Relaxed structures: BaSrHf2O6

In BaSrHf2O6, a fraction x of the Hf atoms was replaced by Zr. Every composition used one cell of 10 atoms with 2 of these sites, and the atoms and the lattice relaxed.

BaSrHf2O6 (P4/mmm), unstable to distortion according to a learned potential, relaxed in PBEsol (GPAW):
{"group": "P4/mmm", "cell": {"a": 5.858, "c": 4.14}, "sites": [["Ba", "1c", 0.5, 0.5, 0], ["Hf", "2e", 0, 0.5, 0.5], ["O", "2f", 0, 0.5, 0], ["O", "4k", 0.2471, 0.2471, 0.5], ["Sr", "1a", 0, 0, 0]]}
